Computed properties of LuFeSi (I4/mmm)

LuFeSi was derived from ScFeSi (Pnma) by replacing Sc by Lu, then relaxing it anew from a structure of space group I4/mmm.

PBEsol: plane-wave DFT (our DFT code), gave the structure
HSE06: hybrid DFT (our DFT code), relaxed for itself
PET-OMat-S: machine-learned potential, relaxed for itself
r2SCAN: meta-GGA DFT (our DFT code), relaxed for itself

Computing times, on virtual CPUs of a shared AMD EPYC server
Method | k-points | One run
PBEsol (our DFT code) | 10×10×10 | 79 s on 1 CPU
r2SCAN (our DFT code) | 10×10×10 | 80 s on 1 CPU
HSE06 (our DFT code) | 10×10×10 | 96 s on 16 CPUs
PET-OMat-S | n/a | under 1 s on 1 CPU
PBEsol+DMFT (w2dynamics) | 10×10×10 | not given
One run is the wall time to compute the 6-atom cell from scratch, at fixed geometry with those k-points, plus any analysis of its bands, orbitals and charges, which differs between methods. DMFT's k-points and times are for primitive cells, which can have fewer atoms, and one run covers its bands and all the iterations of its loop.

HSE06 tends to make a metal's bands too wide and its moments too large, so a GGA is often nearer to measurement. The density of states is a broadened average over interpolated bands, and can be 20% or more from the value at the Fermi level itself. The spins were started parallel, and another order may lie lower.

Tetragonal, I4/mmm (No. 139), with a = 3.907 Å, c = 12.774 Å
Si 4e (0, 0, 0.3974)
Lu 4e (0, 0, 0.1534)
Fe 4c (0, 1/2, 0)

Formation energy (eV/atom): PBEsol gives −0.668, PET-OMat-S gives −0.601
Spin moment per atom (μB): PBEsol gives 0.07, HSE06 gives 1.13, r2SCAN gives 0.68
Volume per atom (Å³): PBEsol gives 16.25, PET-OMat-S gives 16.87
Bulk modulus (GPa): PBEsol gives 112, PET-OMat-S gives 102
Density of states at E_F (states/eV per atom): PBEsol gives 0.58, HSE06 gives 0.41, r2SCAN gives 0.56
Shear modulus (GPa): PBEsol gives 68, PET-OMat-S gives 59
Debye temperature from elasticity (K): PBEsol gives 363, PET-OMat-S gives 341
Highest phonon at Γ (cm⁻¹): PBEsol gives 389, PET-OMat-S gives 378

It has no band gap in PBEsol, and the states at the Fermi level are mainly Fe d. It has none in HSE06 either. mBEEF in the program VASP has no result, as it failed a test of convergence. Dynamical mean-field theory (PBEsol+DMFT in w2dynamics; U = 6.6 eV and J = 0.82 eV on Fe d; no 4f states) describes the paramagnet at 600 K. Such results depend on U and J. The paramagnet is a Fermi liquid. It has a mass enhancement of 1.4 and no large unscreened d moment.

At 0 K, PBEsol finds no imaginary vibration at the zone centre. In PBEsol another structure, of space group P4/nmm, lies 38 meV/atom lower.